Magnetic moments of KFeVF6 (Imma)

The starting structure is that of CsFeVF6 (Imma), with Cs replaced by K.

Method
VASP relaxed the atoms and the lattice in PBE+U, with PBE PAW potentials (F, K_sv, V_pv, Fe_pv), a 520 eV cutoff, Gaussian smearing of 0.05 eV, U = 3.25 eV on V d, U = 5.3 eV on Fe d and 4×4×4 k-points along the computed cell's own vectors. r2SCAN was run once at that geometry, with no U, from the same starting spins. The spins are collinear and spin–orbit coupling is left out, so no moment has an orbital part. An atom's moment is the part within a sphere round it, so the atoms' moments needn't add up to the cell's. In a test, such moments on V to Ni lay typically 0.2 to 0.4 μB from measured ordered moments. In a test, a search of spin orders like the one below ended with antiparallel spins for three in four known antiferromagnets, and with parallel ones for seven in eight ferromagnets.

Computing times, on virtual CPUs of a shared Intel Xeon server
Method | k-points | Work | Runs | Total CPU time
PBE+U (VASP) | 4×4×4 | 1 cell of 18 atoms, relaxed | 8 | 49 h
r2SCAN (VASP) | 4×4×4 | 1 cell of 18 atoms, fixed geometry | 1 | 26 h
A total includes any relaxation, mostly from another method's geometry, and further runs for band edges, spin states, other properties or references, whose cells and meshes can differ.

A machine-learned potential finds that the relaxed structure, once disturbed, distorts and gains about 8 meV per atom or more. The PBE+U formation energy is against the pure elements, each relaxed by the same method but with no U on V or Fe. It includes the fitted corrections of Wang et al. (2021) that the Materials Project uses: −0.462 eV for each F, −1.700 eV for each V and −2.256 eV for each Fe. In a test on known compounds, such values lay typically 0.05 eV per atom from measured enthalpies, and over 0.18 in one case of ten. It doesn't show whether the crystal is stable against other compounds.

Structure
The crystal is orthorhombic (Imma). Its 18-atom cell in fractional coordinates:
a, b, c = 7.488, 7.488, 7.488 Å; α, β, γ = 122.22°, 118.53°, 89.38°
F 0.8052 0.0552 0.75
F 0.4148 0.6648 0.75
F 0.836 0.6812 0.7647
F 0.4164 0.0713 0.7353
F 0.836 0.0713 0.1549
F 0.4164 0.6812 0.3451
F 0.1948 0.9448 0.25
F 0.5852 0.3352 0.25
F 0.164 0.3188 0.2353
F 0.5836 0.9287 0.2647
F 0.164 0.9287 0.8451
F 0.5836 0.3188 0.6549
K 0.8481 0.5981 0.25
K 0.1519 0.4019 0.75
V 0.5 0 0.5
V 0 0 0
Fe 0.5 0 0
Fe 0.5 0.5 0.5

Spin moments in μB, in the same order of atoms:
PBE+U: 0.00 0.00 −0.01 0.01 0.02 −0.02 0.00 0.00 −0.01 0.01 0.02 −0.02 0.00 0.00 1.89 −1.89 3.78 −3.78
r2SCAN: 0.00 0.00 −0.03 0.03 0.03 −0.03 0.00 0.00 −0.03 0.03 0.03 −0.03 0.00 0.00 1.92 −1.92 3.76 −3.76

Results
Net spin moment of the 18-atom cell: PBE+U gives 0.00 μB, r2SCAN gives 0.00 μB
Formation energy: PBE+U gives −3.008 eV/atom
Volume: PBE+U gives 16.38 Å³ per atom

In PBE+U the state given has antiparallel spins that cancel, and a gap at the computed k-points. Its spins started with sizes of 3 μB on V and 5 μB on Fe. The crystal was first relaxed from a start with parallel spins, and two other patterns of signs were then tried at that geometry. The lower lay 45 meV per atom of Fe or V below the first state, so it was relaxed in its turn and is the one given. The first had parallel spins, with a net moment of 12.00 μB for this cell. An order that wasn't tried may lie lower. The relaxation kept the symmetry of the atoms and their starting spins. Any distortions of under 0.02 Å were then averaged out.